Tetragonal CaTa2Pb2 from first principles

CaTa2Pb2 was built from CaTi2Pb2 (P4/nmm; itself made from CaBe2Ge2 by substitution) by replacing Ti by Ta.

We optimised the atoms and lattice with plane-wave PBEsol in VASP, keeping the symmetry. We then ran LAK (VASP) on the result. For comparison we relaxed it with the machine-learned potential MACE-MPA-0.

Computing times, on virtual CPUs of a shared server
Method | k-points | One run
PBEsol (VASP) | 7×7×2 | 4.4 min on 1 CPU
LAK (VASP) | 7×7×2 | 11 min on 1 CPU
MACE-MPA-0 | n/a | under 1 s on 1 CPU
One run is the wall time to compute the 10-atom cell from scratch, at fixed geometry with those k-points, plus any analysis of its bands, orbitals and charges, which differs between methods.

A machine-learned potential finds that this structure, once disturbed, distorts and gains at least 385 meV per atom. The density of states is a broadened average over interpolated bands, and can be 20% or more from the value at the Fermi level itself.

The crystal is tetragonal (P4/nmm). Its primitive cell in fractional coordinates:
a, b, c = 4.166, 4.166, 14.095 Å; α, β, γ = 90°, 90°, 90°
Ca 0.5 0 0.7256
Ca 0 0.5 0.2744
Ta 0 0.5 0.8505
Ta 0.5 0 0.1495
Ta 0.5 0.5 0.5
Ta 0 0 0.5
Pb 0.5 0.5 0
Pb 0 0 0
Pb 0.5 0 0.3503
Pb 0 0.5 0.6497

At 0 K, MACE-MPA-0 finds it unstable against strain. In PBEsol it is unstable against its elements.

Property | PBEsol | MACE-MPA-0 | LAK
Formation energy (eV/atom) | 0.622 | 0.623 | n/a
Volume per atom (Å³) | 24.47 | 25.00 | n/a
Density of states at E_F (states/eV per atom) | 1.40 | n/a | 1.20

It has no band gap in PBEsol, and the states at the Fermi level are mainly Ta d.